Relaxed structures: MgHgCl4

Hydrostatic pressure was applied to MgHgCl4. The atoms and the lattice relaxed at each pressure.

MgHgCl4 (P-4m2), unstable to distortion according to a learned potential, relaxed in PBE+D3(BJ) (Quantum ESPRESSO):
{"group": "P-4m2", "cell": {"a": 4.026, "c": 10.023}, "sites": [["Cl", "2g", 0, 0.5, 0.3471], ["Cl", "2g", 0, 0.5, 0.8755], ["Hg", "1d", 0, 0, 0.5], ["Mg", "1b", 0.5, 0.5, 0]]}

MgHgCl4 (P-4m2), unstable to distortion according to a learned potential, relaxed in r2SCAN+D4 (VASP):
{"group": "P-4m2", "cell": {"a": 4.027, "c": 9.921}, "sites": [["Cl", "2g", 0, 0.5, 0.3476], ["Cl", "2g", 0, 0.5, 0.8762], ["Hg", "1d", 0, 0, 0.5], ["Mg", "1b", 0.5, 0.5, 0]]}

MgHgCl4 (P-4m2), at 1 GPa, relaxed in PBE+D3(BJ) (Quantum ESPRESSO):
{"group": "P-4m2", "cell": {"a": 4.293, "c": 7.813}, "sites": [["Cl", "2g", 0, 0.5, 0.3289], ["Cl", "2g", 0, 0.5, 0.8647], ["Hg", "1d", 0, 0, 0.5], ["Mg", "1b", 0.5, 0.5, 0]]}

MgHgCl4 (P-4m2), at 1 GPa, relaxed in LDA (GPAW):
{"group": "P-4m2", "cell": {"a": 4.269, "c": 7.26}, "sites": [["Cl", "2g", 0, 0.5, 0.3236], ["Cl", "2g", 0, 0.5, 0.8548], ["Hg", "1d", 0, 0, 0.5], ["Mg", "1b", 0.5, 0.5, 0]]}

MgHgCl4 (P-4m2), at 1 GPa, relaxed in r2SCAN+D4 (VASP):
{"group": "P-4m2", "cell": {"a": 4.298, "c": 7.765}, "sites": [["Cl", "2g", 0, 0.5, 0.3309], ["Cl", "2g", 0, 0.5, 0.8657], ["Hg", "1d", 0, 0, 0.5], ["Mg", "1b", 0.5, 0.5, 0]]}

MgHgCl4 (P-4m2), at 1 GPa, relaxed in PBEsol+D3(BJ) (SIESTA) (doubtful: it relaxed to a cell whose proportions differ from the given one's by over 8%):
{"group": "P-4m2", "cell": {"a": 4.354, "c": 7.049}, "sites": [["Cl", "2g", 0, 0.5, 0.3168], ["Cl", "2g", 0, 0.5, 0.8448], ["Hg", "1d", 0, 0, 0.5], ["Mg", "1b", 0.5, 0.5, 0]]}

MgHgCl4 (P-4m2), at 2 GPa, relaxed in PBE+D3(BJ) (Quantum ESPRESSO):
{"group": "P-4m2", "cell": {"a": 4.298, "c": 7.524}, "sites": [["Cl", "2g", 0, 0.5, 0.3248], ["Cl", "2g", 0, 0.5, 0.8604], ["Hg", "1d", 0, 0, 0.5], ["Mg", "1b", 0.5, 0.5, 0]]}

MgHgCl4 (P-4m2), at 2 GPa, relaxed in LDA (GPAW):
{"group": "P-4m2", "cell": {"a": 4.26, "c": 7.12}, "sites": [["Cl", "2g", 0, 0.5, 0.3207], ["Cl", "2g", 0, 0.5, 0.8519], ["Hg", "1d", 0, 0, 0.5], ["Mg", "1b", 0.5, 0.5, 0]]}

MgHgCl4 (P-4m2), at 2 GPa, relaxed in r2SCAN+D4 (VASP):
{"group": "P-4m2", "cell": {"a": 4.299, "c": 7.515}, "sites": [["Cl", "2g", 0, 0.5, 0.3273], ["Cl", "2g", 0, 0.5, 0.8617], ["Hg", "1d", 0, 0, 0.5], ["Mg", "1b", 0.5, 0.5, 0]]}

MgHgCl4 (P-4m2), at 2 GPa, relaxed in PBEsol+D3(BJ) (SIESTA):
{"group": "P-4m2", "cell": {"a": 4.339, "c": 6.94}, "sites": [["Cl", "2g", 0, 0.5, 0.3143], ["Cl", "2g", 0, 0.5, 0.8418], ["Hg", "1d", 0, 0, 0.5], ["Mg", "1b", 0.5, 0.5, 0]]}

MgHgCl4 (P-4m2), at 4 GPa, relaxed in PBE+D3(BJ) (Quantum ESPRESSO):
{"group": "P-4m2", "cell": {"a": 4.283, "c": 7.203}, "sites": [["Cl", "2g", 0, 0.5, 0.3192], ["Cl", "2g", 0, 0.5, 0.8541], ["Hg", "1d", 0, 0, 0.5], ["Mg", "1b", 0.5, 0.5, 0]]}

MgHgCl4 (P-4m2), at 4 GPa, relaxed in LDA (GPAW):
{"group": "P-4m2", "cell": {"a": 4.238, "c": 6.925}, "sites": [["Cl", "2g", 0, 0.5, 0.3164], ["Cl", "2g", 0, 0.5, 0.847], ["Hg", "1d", 0, 0, 0.5], ["Mg", "1b", 0.5, 0.5, 0]]}

MgHgCl4 (P-4m2), at 4 GPa, relaxed in r2SCAN+D4 (VASP):
{"group": "P-4m2", "cell": {"a": 4.284, "c": 7.213}, "sites": [["Cl", "2g", 0, 0.5, 0.3221], ["Cl", "2g", 0, 0.5, 0.8556], ["Hg", "1d", 0, 0, 0.5], ["Mg", "1b", 0.5, 0.5, 0]]}

MgHgCl4 (P-4m2), at 4 GPa, relaxed in PBEsol+D3(BJ) (SIESTA):
{"group": "P-4m2", "cell": {"a": 4.307, "c": 6.791}, "sites": [["Cl", "2g", 0, 0.5, 0.3099], ["Cl", "2g", 0, 0.5, 0.8377], ["Hg", "1d", 0, 0, 0.5], ["Mg", "1b", 0.5, 0.5, 0]]}
